Relaxed structures: CoNiCu

The amount of Fe in CoNiCu was varied, by putting it in place of one Co atom in cells of 27 and 12 atoms. In each cell the atoms and the lattice relaxed.

CoNiCu (P3m1), spin-polarized, relaxed in revTPSS (VASP):
{"group": "P3m1", "cell": {"a": 2.461, "c": 6.097}, "sites": [["Co", "1a", 0, 0, 0.9941], ["Cu", "1b", "1/3", "2/3", 0.3342], ["Ni", "1c", "2/3", "1/3", 0.6717]]}

Fe substituting for Co in CoNiCu (P3m1), 11.1% Fe, spin-polarized, relaxed in PBE (VASP):
{"group": "R3m", "cell": {"a": 7.518, "c": 18.659}, "sites": [["Co", "3a", 0, 0, 0.3353], ["Co", "3a", 0, 0, 0.6692], ["Co", "18c", 0.0002, 0.3356, 0.0023], ["Cu", "9b", 0.1106, 0.5553, 0.5552], ["Cu", "9b", 0.111, 0.5555, 0.2221], ["Cu", "9b", 0.1111, 0.2221, 0.2218], ["Fe", "3a", 0, 0, 0.0023], ["Ni", "9b", 0.2216, 0.1108, 0.776], ["Ni", "9b", 0.222, 0.4441, 0.1088], ["Ni", "9b", 0.2222, 0.1111, 0.109]]}

Fe substituting for Co in CoNiCu (P3m1), 25% Fe, spin-polarized, relaxed in PBE (VASP):
{"group": "P3m1", "cell": {"a": 5.019, "c": 6.227}, "sites": [["Co", "3d", 0.0005, 0.5003, 0.9928], ["Cu", "1c", "2/3", "1/3", 0.3315], ["Cu", "3d", 0.1669, 0.3338, 0.3355], ["Fe", "1a", 0, 0, 0.9929], ["Ni", "1b", "1/3", "2/3", 0.6752], ["Ni", "3d", 0.334, 0.167, 0.6718]]}

Fe substituting for Co in CoNiCu (P3m1), 25% Fe, spin-polarized, relaxed in revTPSS (VASP):
{"group": "P3m1", "cell": {"a": 4.935, "c": 6.118}, "sites": [["Co", "3d", 0.0002, 0.5001, 0.9937], ["Cu", "1c", "2/3", "1/3", 0.3321], ["Cu", "3d", 0.1669, 0.3338, 0.3357], ["Fe", "1a", 0, 0, 0.994], ["Ni", "1b", "1/3", "2/3", 0.6737], ["Ni", "3d", 0.334, 0.167, 0.6706]]}
